Relaxed structures: PbRu2S6

Hydrostatic pressure was applied to PbRu2S6. The atoms and the lattice relaxed at each pressure.

PbRu2S6 (P-31m), unstable to distortion according to a learned potential, relaxed in r2SCAN (our DFT code):
{"group": "P-31m", "cell": {"a": 6.542, "c": 4.572}, "sites": [["Pb", "1a", 0, 0, 0], ["Ru", "2d", "1/3", "2/3", 0.5], ["S", "6k", 0, 0.399, 0.2227]]}

PbRu2S6 (P-31m), unstable to distortion according to a learned potential, relaxed in PBEsol (our DFT code):
{"group": "P-31m", "cell": {"a": 6.506, "c": 4.479}, "sites": [["Pb", "1a", 0, 0, 0], ["Ru", "2d", "1/3", "2/3", 0.5], ["S", "6k", 0, 0.4, 0.2214]]}

PbRu2S6 (P-31m), unstable to distortion according to a learned potential, relaxed in LDA (Quantum ESPRESSO):
{"group": "P-31m", "cell": {"a": 6.463, "c": 4.442}, "sites": [["Pb", "1a", 0, 0, 0], ["Ru", "2d", "1/3", "2/3", 0.5], ["S", "6k", 0, 0.3995, 0.2209]]}

PbRu2S6 (P-31m), unstable to distortion according to a learned potential, relaxed in r2SCAN+SOC (our DFT code):
{"group": "P-31m", "cell": {"a": 6.542, "c": 4.569}, "sites": [["Pb", "1a", 0, 0, 0], ["Ru", "2d", "1/3", "2/3", 0.5], ["S", "6k", 0, 0.399, 0.2226]]}

PbRu2S6 (P-31m), unstable to distortion according to a learned potential, relaxed in SCAN+rVV10 (VASP):
{"group": "P-31m", "cell": {"a": 6.533, "c": 4.506}, "sites": [["Pb", "1a", 0, 0, 0], ["Ru", "2d", "1/3", "2/3", 0.5], ["S", "6k", 0, 0.3997, 0.2206]]}

PbRu2S6 (P-31m), unstable to distortion according to a learned potential, relaxed in HSE06 (our DFT code):
{"group": "P-31m", "cell": {"a": 6.589, "c": 4.39}, "sites": [["Pb", "1a", 0, 0, 0], ["Ru", "2d", "1/3", "2/3", 0.5], ["S", "6k", 0, 0.4055, 0.2086]]}

PbRu2S6 (P-31m), unstable to distortion according to a learned potential, relaxed in HISS (our DFT code):
{"group": "P-31m", "cell": {"a": 6.612, "c": 4.36}, "sites": [["Pb", "1a", 0, 0, 0], ["Ru", "2d", "1/3", "2/3", 0.5], ["S", "6k", 0, 0.4075, 0.2018]]}

PbRu2S6 (P-31m), at 2 GPa, relaxed in r2SCAN (our DFT code):
{"group": "P-31m", "cell": {"a": 6.522, "c": 4.508}, "sites": [["Pb", "1a", 0, 0, 0], ["Ru", "2d", "1/3", "2/3", 0.5], ["S", "6k", 0, 0.3993, 0.22]]}

PbRu2S6 (P-31m), at 2 GPa, relaxed in PBEsol (our DFT code):
{"group": "P-31m", "cell": {"a": 6.483, "c": 4.427}, "sites": [["Pb", "1a", 0, 0, 0], ["Ru", "2d", "1/3", "2/3", 0.5], ["S", "6k", 0, 0.3997, 0.2196]]}

PbRu2S6 (P-31m), at 2 GPa, relaxed in r2SCAN+SOC (our DFT code):
{"group": "P-31m", "cell": {"a": 6.522, "c": 4.503}, "sites": [["Pb", "1a", 0, 0, 0], ["Ru", "2d", "1/3", "2/3", 0.5], ["S", "6k", 0, 0.3993, 0.2198]]}

PbRu2S6 (P-31m), at 2 GPa, relaxed in SCAN+rVV10 (VASP):
{"group": "P-31m", "cell": {"a": 6.51, "c": 4.454}, "sites": [["Pb", "1a", 0, 0, 0], ["Ru", "2d", "1/3", "2/3", 0.5], ["S", "6k", 0, 0.3998, 0.2186]]}

PbRu2S6 (P-31m), at 2 GPa, relaxed in HSE06 (our DFT code):
{"group": "P-31m", "cell": {"a": 6.556, "c": 4.36}, "sites": [["Pb", "1a", 0, 0, 0], ["Ru", "2d", "1/3", "2/3", 0.5], ["S", "6k", 0, 0.4048, 0.2084]]}

PbRu2S6 (P-31m), at 2 GPa, relaxed in HISS (our DFT code):
{"group": "P-31m", "cell": {"a": 6.577, "c": 4.331}, "sites": [["Pb", "1a", 0, 0, 0], ["Ru", "2d", "1/3", "2/3", 0.5], ["S", "6k", 0, 0.4066, 0.202]]}

PbRu2S6 (P-31m), at 4 GPa, relaxed in r2SCAN (our DFT code):
{"group": "P-31m", "cell": {"a": 6.5, "c": 4.456}, "sites": [["Pb", "1a", 0, 0, 0], ["Ru", "2d", "1/3", "2/3", 0.5], ["S", "6k", 0, 0.3994, 0.218]]}

PbRu2S6 (P-31m), at 4 GPa, relaxed in PBEsol (our DFT code):
{"group": "P-31m", "cell": {"a": 6.46, "c": 4.382}, "sites": [["Pb", "1a", 0, 0, 0], ["Ru", "2d", "1/3", "2/3", 0.5], ["S", "6k", 0, 0.3995, 0.2181]]}

PbRu2S6 (P-31m), at 4 GPa, relaxed in r2SCAN+SOC (our DFT code):
{"group": "P-31m", "cell": {"a": 6.501, "c": 4.452}, "sites": [["Pb", "1a", 0, 0, 0], ["Ru", "2d", "1/3", "2/3", 0.5], ["S", "6k", 0, 0.3994, 0.2178]]}

PbRu2S6 (P-31m), at 4 GPa, relaxed in SCAN+rVV10 (VASP):
{"group": "P-31m", "cell": {"a": 6.493, "c": 4.398}, "sites": [["Pb", "1a", 0, 0, 0], ["Ru", "2d", "1/3", "2/3", 0.5], ["S", "6k", 0, 0.4002, 0.2159]]}

PbRu2S6 (P-31m), at 4 GPa, relaxed in HSE06 (our DFT code):
{"group": "P-31m", "cell": {"a": 6.525, "c": 4.33}, "sites": [["Pb", "1a", 0, 0, 0], ["Ru", "2d", "1/3", "2/3", 0.5], ["S", "6k", 0, 0.4041, 0.2081]]}

PbRu2S6 (P-31m), at 4 GPa, relaxed in HISS (our DFT code):
{"group": "P-31m", "cell": {"a": 6.545, "c": 4.299}, "sites": [["Pb", "1a", 0, 0, 0], ["Ru", "2d", "1/3", "2/3", 0.5], ["S", "6k", 0, 0.4058, 0.2021]]}

PbRu2S6 (P-31m), at 6 GPa, relaxed in r2SCAN (our DFT code):
{"group": "P-31m", "cell": {"a": 6.478, "c": 4.413}, "sites": [["Pb", "1a", 0, 0, 0], ["Ru", "2d", "1/3", "2/3", 0.5], ["S", "6k", 0, 0.3992, 0.2165]]}

PbRu2S6 (P-31m), at 6 GPa, relaxed in PBEsol (our DFT code):
{"group": "P-31m", "cell": {"a": 6.438, "c": 4.343}, "sites": [["Pb", "1a", 0, 0, 0], ["Ru", "2d", "1/3", "2/3", 0.5], ["S", "6k", 0, 0.3991, 0.2169]]}

PbRu2S6 (P-31m), at 6 GPa, relaxed in LDA (Quantum ESPRESSO):
{"group": "P-31m", "cell": {"a": 6.399, "c": 4.316}, "sites": [["Pb", "1a", 0, 0, 0], ["Ru", "2d", "1/3", "2/3", 0.5], ["S", "6k", 0, 0.3986, 0.2168]]}

PbRu2S6 (P-31m), at 6 GPa, relaxed in r2SCAN+SOC (our DFT code):
{"group": "P-31m", "cell": {"a": 6.479, "c": 4.408}, "sites": [["Pb", "1a", 0, 0, 0], ["Ru", "2d", "1/3", "2/3", 0.5], ["S", "6k", 0, 0.3992, 0.2164]]}

PbRu2S6 (P-31m), at 6 GPa, relaxed in SCAN+rVV10 (VASP):
{"group": "P-31m", "cell": {"a": 6.472, "c": 4.357}, "sites": [["Pb", "1a", 0, 0, 0], ["Ru", "2d", "1/3", "2/3", 0.5], ["S", "6k", 0, 0.4002, 0.2145]]}

PbRu2S6 (P-31m), at 6 GPa, relaxed in HSE06 (our DFT code):
{"group": "P-31m", "cell": {"a": 6.499, "c": 4.295}, "sites": [["Pb", "1a", 0, 0, 0], ["Ru", "2d", "1/3", "2/3", 0.5], ["S", "6k", 0, 0.4033, 0.2077]]}

PbRu2S6 (P-31m), at 6 GPa, relaxed in HISS (our DFT code):
{"group": "P-31m", "cell": {"a": 6.515, "c": 4.274}, "sites": [["Pb", "1a", 0, 0, 0], ["Ru", "2d", "1/3", "2/3", 0.5], ["S", "6k", 0, 0.4052, 0.2022]]}
